Relaxed structures: MgScZr2

In MgScZr2, every Mg atom was replaced by Al or Ag. Each began in the structure of MgScZr2, and the atoms and the lattice relaxed within its symmetry.

MgScZr2 (Pmm2), relaxed in LDA (VASP):
{"group": "Pmm2", "cell": {"a": 3.158, "b": 4.255, "c": 6.434}, "sites": [["Mg", "1d", 0.5, 0.5, 0.2577], ["Sc", "1a", 0, 0, 0.0008], ["Zr", "1a", 0, 0, 0.5211], ["Zr", "1d", 0.5, 0.5, 0.7493]]}

MgScZr2 (Pmm2), relaxed in OFR2 (VASP):
{"group": "Pmm2", "cell": {"a": 3.217, "b": 4.367, "c": 6.499}, "sites": [["Mg", "1d", 0.5, 0.5, 0.2585], ["Sc", "1a", 0, 0, 0.0013], ["Zr", "1a", 0, 0, 0.5228], ["Zr", "1d", 0.5, 0.5, 0.7463]]}

AlScZr2 (Pmm2), unstable to distortion according to a learned potential, relaxed in PBEsol (our DFT code):
{"group": "Pmm2", "cell": {"a": 3.127, "b": 4.055, "c": 6.487}, "sites": [["Al", "1d", 0.5, 0.5, 0.2595], ["Sc", "1a", 0, 0, 0.0218], ["Zr", "1a", 0, 0, 0.4957], ["Zr", "1d", 0.5, 0.5, 0.7518]]}

AlScZr2 (Pmm2), unstable to distortion according to a learned potential, relaxed in LDA (VASP):
{"group": "Pmm2", "cell": {"a": 3.089, "b": 4.01, "c": 6.444}, "sites": [["Al", "1d", 0.5, 0.5, 0.2586], ["Sc", "1a", 0, 0, 0.022], ["Zr", "1a", 0, 0, 0.4952], ["Zr", "1d", 0.5, 0.5, 0.7531]]}

AgScZr2 (started in Pmm2), relaxed in PBEsol (our DFT code):
{"group": "P4mm", "cell": {"a": 3.184, "c": 8.222}, "sites": [["Ag", "1b", 0.5, 0.5, 0.2529], ["Sc", "1a", 0, 0, 0.0247], ["Zr", "1a", 0, 0, 0.4944], ["Zr", "1b", 0.5, 0.5, 0.7569]]}

AgScZr2 (Pmm2), relaxed in LDA (VASP):
{"group": "Pmm2", "cell": {"a": 3.149, "b": 3.156, "c": 8.113}, "sites": [["Ag", "1d", 0.5, 0.5, 0.7484], ["Sc", "1a", 0, 0, 0.9756], ["Zr", "1a", 0, 0, 0.5058], ["Zr", "1d", 0.5, 0.5, 0.2413]]}

AgScZr2 (Pmm2), relaxed in OFR2 (VASP):
{"group": "Pmm2", "cell": {"a": 3.203, "b": 3.206, "c": 8.268}, "sites": [["Ag", "1d", 0.5, 0.5, 0.7467], ["Sc", "1a", 0, 0, 0.9732], ["Zr", "1a", 0, 0, 0.5068], ["Zr", "1d", 0.5, 0.5, 0.2444]]}

AgScZr2 (Pmm2), held on the lattice of MgScZr2, relaxed in r2SCAN (our DFT code):
{"group": "Pmm2", "cell": {"a": 3.244, "b": 4.41, "c": 6.543}, "sites": [["Ag", "1d", 0.5, 0.5, 0.25], ["Sc", "1a", 0, 0, 0.0154], ["Zr", "1a", 0, 0, 0.5218], ["Zr", "1d", 0.5, 0.5, 0.7416]]}

AgScZr2 (Pmm2), held on the lattice of MgScZr2, relaxed in PBEsol (our DFT code):
{"group": "Pmm2", "cell": {"a": 3.197, "b": 4.323, "c": 6.491}, "sites": [["Ag", "1d", 0.5, 0.5, 0.2506], ["Sc", "1a", 0, 0, 0.0167], ["Zr", "1a", 0, 0, 0.5174], ["Zr", "1d", 0.5, 0.5, 0.7443]]}

AgScZr2 (Pmm2), held on the lattice of MgScZr2, relaxed in LDA (VASP):
{"group": "Pmm2", "cell": {"a": 3.158, "b": 4.255, "c": 6.433}, "sites": [["Ag", "1d", 0.5, 0.5, 0.2499], ["Sc", "1a", 0, 0, 0.0191], ["Zr", "1a", 0, 0, 0.5141], ["Zr", "1d", 0.5, 0.5, 0.7458]]}
